Sr2Co6As5 (I4/mmm)

The starting structure is that of Eu2Cu6P5 (I4/mmm), with Cu replaced by Co, Eu replaced by Sr, and P replaced by As.

VASP relaxed the atoms and the lattice in PBE, with PBE PAW potentials (Co, As, Sr_sv), a 520 eV cutoff, Gaussian smearing of 0.1 eV and 7×7×7 k-points along the computed cell's own vectors. The spins are collinear and spin–orbit coupling is left out, so no moment has an orbital part. An atom's moment is the part within a sphere round it, so the atoms' moments needn't add up to the cell's. In a test, a search of spin orders like the one below ended with antiparallel spins for three in four known antiferromagnets, and with parallel ones for seven in eight ferromagnets.

Computing times, on virtual CPUs of a shared Intel Xeon server
Method | k-points | Work | Runs | Total CPU time
PBE (VASP) | 7×7×7 | 1 cell of 13 atoms, relaxed | 5 | 3.5 h
A total includes any relaxation, mostly from another method's geometry, and further runs for band edges, spin states, other properties or references, whose cells and meshes can differ.

The atoms moved far, or the cell changed much in shape, as it relaxed. So its bonds may not be those of the starting structure. The PBE formation energy is against the pure elements, each relaxed by the same method, and has no fitted corrections. In a test on known compounds, such values lay typically 0.05 eV per atom from measured enthalpies, and over 0.18 in one case of ten. It doesn't show whether the crystal is stable against other compounds.

Property | Method and value
Net spin moment of the 13-atom cell | PBE gives 0.51 μB
Formation energy | PBE gives −0.494 eV/atom
Volume | PBE gives 17.05 Å³ per atom

In PBE the state given has parallel spins, and no gap or one of under 0.1 eV. Its spins started with sizes of 2.5 μB on Co. The crystal was first relaxed from a start with parallel spins, and two other patterns of signs were then tried at that geometry. The first state is the one given. The nearest other had antiparallel spins that cancel, and lay within 1 meV per atom of Co of it, above or below. So small a difference leaves the true order open. The relaxation kept the symmetry of the atoms and their starting spins. Any distortions of under 0.02 Å were then averaged out.

The crystal is tetragonal, I4/mmm (No. 139), with a = 3.851 Å, c = 29.895 Å. These and the sites are of the conventional cell, and the computed one has 13 atoms.

Element | Site | Position | Spin moment in PBE (μB)
Co | 8g | 0, 1/2, 0.0456 | 0.01
Co | 4d | 0, 1/2, 1/4 | 0.23
As | 2b | 0, 0, 1/2 | 0.00
As | 4e | 0, 0, 0.0888 | 0.00
As | 4e | 0, 0, 0.2067 | 0.00
Sr | 4e | 0, 0, 0.3534 | 0.00